Relaxed structures: PdCrO2

One point defect at a time was put into PdCrO2: Pd vacancy; C interstitial. The perfect cell has 28 atoms. Its lattice was held, and the atoms relaxed.

PdCrO2 (R-3m), spin-polarized, not the ground state, relaxed in PBE (VASP):
{"group": "R-3m", "cell": {"a": 2.973, "c": 18.124}, "sites": [["Cr", "3b", 0, 0, 0.5], ["O", "6c", 0, 0, 0.1118], ["Pd", "3a", 0, 0, 0]]}

A neutral Pd vacancy in PdCrO2 (R-3m), 28-atom cell, spin-polarized, not the ground state, relaxed in PBE (VASP):
{"group": "R-3", "cell": {"a": 7.865, "c": 18.124}, "sites": [["Cr", "3b", 0, 0, 0.5], ["Cr", "18f", 0.0484, 0.2362, 0.1653], ["O", "6c", 0, 0, 0.1166], ["O", "18f", 0.0459, 0.2381, 0.5549], ["O", "18f", 0.049, 0.2405, 0.7783], ["Pd", "18f", 0.0421, 0.2331, 0.6667]]}

A neutral C interstitial in PdCrO2 (R-3m), 28-atom cell, spin-polarized, not the ground state, relaxed in PBE (VASP):
{"group": "R3", "cell": {"a": 7.865, "c": 18.124}, "sites": [["C", "3a", 0, 0, 0.9541], ["Cr", "3a", 0, 0, 0.7854], ["Cr", "9b", 0.0487, 0.2374, 0.4547], ["Cr", "9b", 0.1422, 0.7134, 0.788], ["O", "3a", 0, 0, 0.1759], ["O", "3a", 0, 0, 0.3996], ["O", "9b", 0.0482, 0.2402, 0.8404], ["O", "9b", 0.0485, 0.2417, 0.068], ["O", "9b", 0.142, 0.7144, 0.3995], ["O", "9b", 0.1439, 0.7154, 0.176], ["Pd", "3a", 0, 0, 0.2878], ["Pd", "9b", 0.0534, 0.2576, 0.9542], ["Pd", "9b", 0.1469, 0.7171, 0.2877]]}
